Computed properties of KYAu10 (P6/mmm)

KYAu10 was built from KYCu10 (P6/mmm; itself made from SrAg5 by substitution) by replacing Cu by Au.

The geometry is from PBEsol (VASP, 500 eV cutoff) under symmetry constraints. Values from the machine-learned potential PET-OMAD-S follow a separate relaxation.

Computing times, on virtual CPUs of a shared server
Method | k-points | One run
PBEsol (VASP) | 7×7×4 | 3.6 min on 2 CPUs
PET-OMAD-S | n/a | under 1 s on 1 CPU
One run is the wall time to compute the 12-atom cell from scratch, at fixed geometry with those k-points, plus any analysis of its bands, orbitals and charges, which differs between methods.

The density of states is a broadened average over interpolated bands, and can be 20% or more from the value at the Fermi level itself.

Method | Formation energy (eV/atom) | Volume per atom (Å³) | Bulk modulus (GPa) | Density of states within 0.4 eV of E_F (states/eV per atom)
PBEsol | −0.258 | 20.15 | n/a | 0.39
PET-OMAD-S | −0.253 | 20.11 | 118 | n/a

It has no band gap in PBEsol, and the states at the Fermi level are mainly Au d and Au p.

At 0 K, PET-OMAD-S finds a vibration that is very soft or unstable.

The crystal is hexagonal (P6/mmm). Its primitive cell in POSCAR format:
KYAu10
1.0
5.5275 0 0
-2.7638 4.787 0
0 0 9.1399
K Au Y
1 10 1
Direct
0 0 0
0.6667 0.3333 0
0.5 0 0.2505
0.5 0.5 0.2505
0 0.5 0.2505
0.3333 0.6667 0
0.6667 0.3333 0.5
0.5 0 0.7495
0.5 0.5 0.7495
0 0.5 0.7495
0.3333 0.6667 0.5
0 0 0.5